Relaxed structures: HfZrTiN3

One point defect at a time was put into HfZrTiN3: N vacancy (site 1 of 3); Hf vacancy; Ti-on-Hf antisite. The perfect cell has 30 atoms. Its lattice was held, and the atoms relaxed.

A neutral N vacancy (site 1 of 3) in HfZrTiN3 (Imm2), 30-atom cell, relaxed in PBE:
29
Lattice="-4.7531 -2.2433 -4.7485 -4.7531 -2.2433 4.7485 -6.3375 4.4866 0" pbc="T T T"
Ti -7.922 0 -4.742
Zr -6.37 -2.241 -3.155
N -9.526 0 -3.195
N -6.318 0 -3.195
Zr -9.474 2.241 -3.155
Hf -11.101 0 -1.57
Hf -7.922 0 -1.598
Hf -4.743 0 -1.57
N -7.923 -2.247 -1.508
N -4.753 -2.243 -1.529
N -7.921 2.247 -1.508
Ti -6.307 -2.245 0.007
Ti -9.525 -2.144 -0.003
N -12.683 0.008 -0.041
N -9.494 0.017 -0.035
N -6.35 -0.017 -0.035
N -3.161 -0.008 -0.041
Ti -6.318 2.144 -0.003
Ti -9.537 2.245 0.007
N -7.92 -2.247 1.555
N -4.753 -2.243 1.567
Zr -11.106 -0.001 1.559
Zr -7.922 0 1.6
Zr -4.738 0.001 1.559
N -7.924 2.247 1.555
Hf -6.363 -2.244 3.146
Hf -9.48 2.244 3.146
N -9.526 0.002 3.236
N -6.318 -0.002 3.236

A neutral Hf vacancy in HfZrTiN3 (Imm2), 30-atom cell, relaxed in PBE:
29
Lattice="-4.7531 -2.2433 -4.7485 -4.7531 -2.2433 4.7485 -6.3375 4.4866 0" pbc="T T T"
Zr -6.337 -2.243 -3.303
N -9.506 0 -3.156
N -6.348 0.01 -3.182
Zr -9.409 2.308 -3.105
Hf -7.914 -0.089 -1.56
Hf -4.683 -0.016 -1.565
Hf -11.099 0.089 -1.56
N -7.922 -2.267 -1.537
N -4.753 -2.219 -1.537
N -7.886 2.172 -1.504
Ti -9.615 -2.365 -0.064
Ti -6.422 2.32 -0.055
Ti -9.398 2.365 -0.064
N -15.788 -0.015 0.012
N -12.669 -0.008 -0.036
N -9.506 0 -0.036
N -6.343 0.008 -0.036
N -3.224 0.015 0.012
Ti -6.337 -2.243 0.101
N -8.004 -2.238 1.474
N -11.009 2.238 1.474
Zr -7.898 -0.054 1.609
Zr -4.85 -0.065 1.644
Zr -11.114 0.054 1.609
N -7.912 2.233 1.567
N -9.506 0 3.248
N -6.373 0.071 3.245
Hf -9.576 2.259 3.183
Ti -7.837 -0.077 4.693

A neutral Ti-on-Hf antisite in HfZrTiN3 (Imm2), 30-atom cell, relaxed in PBE:
30
Lattice="-4.7531 -2.2433 -4.7485 -4.7531 -2.2433 4.7485 -6.3375 4.4866 0" pbc="T T T"
Zr -6.337 -2.243 -3.229
N -9.506 0 -3.191
N -6.336 0.004 -3.181
Zr -9.487 2.264 -3.175
Hf -11.092 0.016 -1.565
Hf -7.921 -0.016 -1.565
Hf -4.724 -0.004 -1.574
N -7.917 -2.242 -1.518
N -4.758 -2.245 -1.518
N -7.921 2.266 -1.524
N -3.159 0.002 -0.051
Ti -9.558 -2.283 -0.031
N -12.679 -0.006 -0.044
N -9.506 0 -0.028
N -6.333 0.006 -0.044
Ti -9.454 2.283 -0.031
Ti -6.381 2.274 -0.015
Ti -6.337 -2.243 0.057
N -7.903 -2.244 1.574
N -4.772 -2.242 1.574
Zr -11.109 0.022 1.575
Zr -7.904 -0.022 1.575
Zr -4.772 -0.021 1.574
N -7.923 2.239 1.567
Ti -6.337 -2.243 3.222
N -9.506 0 3.234
N -6.338 -0.023 3.224
Hf -9.535 2.247 3.175
N -4.762 -2.246 4.697
Ti -7.878 -0.031 4.733
